Relaxed structures: Ir6Zn5Ge

One point defect at a time was put into Ir6Zn5Ge: Zn vacancy (site 2 of 3); Zn vacancy (site 3 of 3); Ge-on-Zn antisite (site 3 of 3). The perfect cell has 36 atoms. Its lattice was held, and the atoms relaxed.

A neutral Zn vacancy (site 2 of 3) in Ir6Zn5Ge (Cmmm), 36-atom cell, relaxed in r2SCAN:
35
Lattice="-4.2496 0 6.0088 2.1248 -6.3766 6.0088 2.1248 6.3766 6.0088" pbc="T T T"
Ir -0.017 -0.005 1.545
Ir 0.017 -0.005 4.463
Zn 2.102 -4.242 6.022
Zn -0.025 -2.158 6.017
Zn -2.125 -0.024 6.009
Zn 0.023 2.135 5.996
Ir -0.048 -4.299 7.521
Ir -2.126 -2.115 7.51
Ir 2.119 -2.063 7.518
Ir 0.016 -0.002 7.533
Ir -2.12 2.07 7.507
Ir 2.176 2.083 7.479
Ir 0.007 4.305 7.498
Zn -2.152 -4.176 9.035
Zn 2.125 -4.174 9.013
Zn -0.005 -2.192 9.028
Ge -2.12 -0.025 8.986
Ge 2.125 0.024 9.013
Zn 0.028 2.201 8.992
Zn -2.12 4.185 8.998
Zn 2.125 4.162 9.013
Ge -0.005 6.352 9.04
Ir -0.005 -4.307 10.52
Ir -2.132 -2.072 10.528
Ir 2.13 -2.063 10.508
Ir -0.002 0.036 10.46
Ir -2.077 2.077 10.505
Ir 2.073 2.083 10.547
Ir 0.001 4.261 10.516
Zn 0 -2.111 12.018
Zn -2.083 0.023 12.011
Zn 2.083 0.023 12.024
Zn -2.1 4.219 12.009
Ir 0.002 0.036 13.575
Ir -0.016 -0.002 16.502

A neutral Zn vacancy (site 2 of 3) in Ir6Zn5Ge (Cmmm), 36-atom cell, relaxed in PBEsol:
35
Lattice="-4.2358 0 5.9886 2.1179 -6.3555 5.9886 2.1179 6.3555 5.9886" pbc="T T T"
Ir -0.016 -0.003 1.54
Ir 0.016 -0.003 4.449
Zn 2.094 -4.228 6.001
Zn -0.02 -2.143 5.997
Zn -2.118 -0.028 5.989
Zn 0.024 2.127 5.976
Ir 2.18 2.082 7.444
Ir -0.056 -4.28 7.489
Ir -2.119 -2.124 7.478
Ir 2.114 -2.059 7.493
Ir 0.014 -0.002 7.51
Ir -2.114 2.065 7.48
Ir 0.006 4.289 7.472
Zn -2.148 -4.167 9.013
Zn 2.118 -4.165 8.983
Zn -0.005 -2.18 8.998
Ge -2.113 -0.026 8.956
Ge 2.118 0.027 8.983
Zn 0.03 2.189 8.953
Zn -2.113 4.176 8.968
Zn 2.118 4.152 8.983
Ge -0.005 6.33 9.01
Ir -0.002 0.042 10.431
Ir -0.004 -4.29 10.486
Ir -2.124 -2.067 10.494
Ir 2.122 -2.059 10.473
Ir -2.062 2.076 10.477
Ir 2.056 2.082 10.522
Ir 0.001 4.232 10.488
Zn 0 -2.103 11.977
Zn -2.081 0.019 11.971
Zn 2.081 0.019 11.983
Zn -2.098 4.213 11.969
Ir 0.002 0.042 13.523
Ir -0.014 -0.002 16.445

A neutral Zn vacancy (site 3 of 3) in Ir6Zn5Ge (Cmmm), 36-atom cell, relaxed in r2SCAN:
35
Lattice="-4.2496 0 6.0088 2.1248 -6.3766 6.0088 2.1248 6.3766 6.0088" pbc="T T T"
Ir -0.013 0 1.568
Ir -0.013 -0.007 4.461
Zn 2.091 -4.246 6.035
Zn 0 -2.135 6.009
Zn -2.127 -0.042 6.042
Zn 0 2.136 6.009
Ir -2.116 -2.158 7.548
Ir 2.114 -2.069 7.547
Ir -2.134 2.067 7.525
Ir 2.175 2.078 7.494
Ir 0.002 4.323 7.51
Ir -0.049 -4.28 7.555
Ir 0.013 -0.007 7.556
Ge -0.049 -6.325 9.02
Zn 2.104 -4.172 9.036
Zn -0.016 -2.221 9.036
Ge -2.125 -0.036 9.013
Ge 2.174 0.051 9.006
Zn 0.021 2.205 8.99
Zn -2.125 4.185 9.013
Zn 2.141 4.156 8.99
Ir 0.013 0 10.449
Ir -0.051 -4.298 10.533
Ir -2.134 -2.158 10.478
Ir 2.123 -2.053 10.516
Ir -2.116 2.067 10.501
Ir 2.174 2.096 10.471
Ir 0.01 4.308 10.479
Zn -0.016 -2.114 12.032
Zn -2.122 -0.042 11.985
Zn 2.125 0.034 12.018
Zn 0.034 2.131 11.992
Zn -2.109 4.263 12.003
Ir -0.003 0.033 13.559
Ir 0.003 0.033 16.485

A neutral Zn vacancy (site 3 of 3) in Ir6Zn5Ge (Cmmm), 36-atom cell, relaxed in PBEsol:
35
Lattice="-4.2358 0 5.9886 2.1179 -6.3555 5.9886 2.1179 6.3555 5.9886" pbc="T T T"
Ir -0.013 0.001 1.562
Ir -0.013 -0.006 4.449
Zn 2.081 -4.234 6.023
Zn 0 -2.128 5.989
Zn -2.121 -0.045 6.023
Zn 0 2.128 5.989
Ir -0.057 -4.261 7.534
Ir -2.108 -2.164 7.526
Ir 2.108 -2.066 7.52
Ir 0.013 -0.006 7.528
Ir -2.126 2.063 7.497
Ir 2.175 2.075 7.466
Ir 0 4.306 7.481
Ge -0.045 -6.307 8.991
Zn 2.095 -4.162 9.007
Zn -0.011 -2.205 9.008
Ge -2.118 -0.037 8.983
Ge 2.163 0.048 8.975
Zn 0.022 2.193 8.959
Zn -2.118 4.176 8.983
Zn 2.129 4.15 8.958
Ir -2.128 -2.164 10.44
Ir 0.013 0.001 10.415
Ir 2.175 2.094 10.432
Ir 0.01 4.29 10.446
Ir -0.057 -4.28 10.5
Ir 2.118 -2.049 10.485
Ir -2.11 2.063 10.469
Zn -2.114 -0.045 11.943
Zn 0.037 2.122 11.943
Zn -0.018 -2.104 11.991
Zn 2.118 0.038 11.977
Zn -2.1 4.251 11.964
Ir -0.003 0.037 13.514
Ir 0.003 0.037 16.429

A neutral Ge-on-Zn antisite (site 3 of 3) in Ir6Zn5Ge (Cmmm), 36-atom cell, relaxed in r2SCAN:
36
Lattice="-4.2496 0 6.0088 2.1248 -6.3766 6.0088 2.1248 6.3766 6.0088" pbc="T T T"
Ir 0.005 -0.001 1.542
Ir 0.005 0.005 4.471
Zn 0 -2.135 6.009
Zn -2.127 0.002 6.009
Zn 0 2.132 6.009
Zn 2.123 4.244 6.017
Zn 2.12 -4.247 6.063
Ir -0.045 -4.298 7.542
Ir -2.126 -2.112 7.541
Ir 2.138 -2.077 7.502
Ir -0.005 0.005 7.546
Ir -2.119 2.081 7.516
Ir 2.165 2.076 7.548
Ir -0.012 4.295 7.508
Ge -2.125 -4.173 9.013
Zn 2.12 -4.173 9.012
Zn 0.042 -2.167 9.01
Ge -2.125 0.008 9.013
Ge 2.087 -0.044 9.013
Zn 0.005 2.204 9.014
Zn -2.125 4.179 9.013
Zn 2.083 4.21 9.017
Ge 0.038 6.333 9.013
Ir -0.04 -4.3 10.478
Ir -2.124 -2.112 10.485
Ir 2.137 -2.082 10.518
Ir -0.005 -0.001 10.475
Ir -2.131 2.081 10.51
Ir 2.17 2.078 10.484
Ir -0.013 4.299 10.525
Zn 0.002 -2.133 12.009
Zn -2.122 0.002 12.017
Zn 2.125 0.006 12.018
Zn 0.004 2.13 11.963
Ir 0 0.03 13.584
Ir 0 0.03 16.46

A neutral Ge-on-Zn antisite (site 3 of 3) in Ir6Zn5Ge (Cmmm), 36-atom cell, relaxed in PBEsol:
36
Lattice="-4.2358 0 5.9886 2.1179 -6.3555 5.9886 2.1179 6.3555 5.9886" pbc="T T T"
Ir 0.005 0 1.535
Ir 0.005 0.006 4.458
Zn 2.115 -4.234 6.039
Zn 0 -2.125 5.989
Zn -2.119 0.002 5.99
Zn 0 2.123 5.989
Zn 2.116 4.23 5.998
Ir -0.042 -4.281 7.512
Ir -2.118 -2.105 7.514
Ir 2.131 -2.073 7.474
Ir -0.005 0.006 7.52
Ir -2.111 2.078 7.49
Ir 2.154 2.072 7.52
Ir -0.013 4.277 7.481
Ge -2.118 -4.165 8.983
Zn 2.114 -4.163 8.98
Zn 0.04 -2.157 8.98
Ge -2.118 0.008 8.983
Ge 2.083 -0.041 8.983
Zn 0.004 2.192 8.985
Zn -2.118 4.169 8.983
Zn 2.078 4.198 8.986
Ge 0.035 6.314 8.983
Ir -0.037 -4.283 10.446
Ir -0.005 0 10.442
Ir -2.117 -2.105 10.452
Ir 2.13 -2.079 10.485
Ir -2.125 2.078 10.476
Ir 2.16 2.075 10.454
Ir -0.013 4.282 10.491
Zn 0.003 2.122 11.927
Zn 0.002 -2.125 11.968
Zn -2.116 0.002 11.976
Zn 2.118 0.005 11.977
Ir 0 0.027 13.534
Ir 0 0.027 16.409
